Crystal record: RuGeSi (P-62m)

The starting structure is that of ZrRuSi (P-62m), with Zr replaced by Ge.

Our DFT code relaxed the cell in PBEsol, with our DFT code's soft PAW datasets, plane waves to 420 eV, Gaussian smearing of 0.1 eV. A copy was also relaxed with the hybrid HSE06 (our DFT code), the machine-learned potential PET-OMat-S and r2SCAN (VASP).

Computing times, on virtual CPUs of a shared AMD EPYC server
Method | k-points | One run
PBEsol (our DFT code) | 6×6×10 | 29 s on 1 CPU
r2SCAN (VASP) | 6×6×10 | not given
HSE06 (our DFT code) | 6×6×10 | 46 s on 8 CPUs
PET-OMat-S | n/a | under 1 s on 1 CPU
PBEsol+DMFT (w2dynamics) | 12×8×8 | not given
One run is the wall time to compute the 9-atom cell from scratch, at fixed geometry with those k-points, plus any analysis of its bands, orbitals and charges, which differs between methods. DMFT's k-points and times are for primitive cells, which can have fewer atoms, and one run covers its bands and all the iterations of its loop.

PBEsol: This metal's phonons change too much with the k-mesh or smearing to give. HSE06 tends to make a metal's bands too wide and its moments too large, so a GGA is often nearer to measurement. The density of states is a broadened average over interpolated bands, and can be 20% or more from the value at the Fermi level itself.

The crystal is hexagonal, P-62m (No. 189), with a = 6.685 Å, c = 3.351 Å. Its sites are Si 1b (0, 0, 1/2), 2c (1/3, 2/3, 0); Ge 3g (0, 0.6169, 1/2); Ru 3f (0, 0.2585, 0).

Method | Formation energy (eV/atom) | Volume per atom (Å³) | Density of states at E_F (states/eV per atom)
PBEsol | −0.029 | 14.41 | 0.68
HSE06 | 0.021 | 14.36 | 0.48
PET-OMat-S | 0.019 | 14.88 | n/a
r2SCAN | 0.107 | 14.59 | 0.68

It has no band gap in PBEsol. It has none in HSE06 either. Dynamical mean-field theory (PBEsol+DMFT in w2dynamics; U = 4.7 eV and J = 0.62 eV on Ru d) describes the paramagnet at 600 K. Such results depend on U and J. The paramagnet is a Fermi liquid. It has a mass enhancement of 1.1 and no large unscreened d moment.

At 0 K, PBEsol finds it unstable against strain.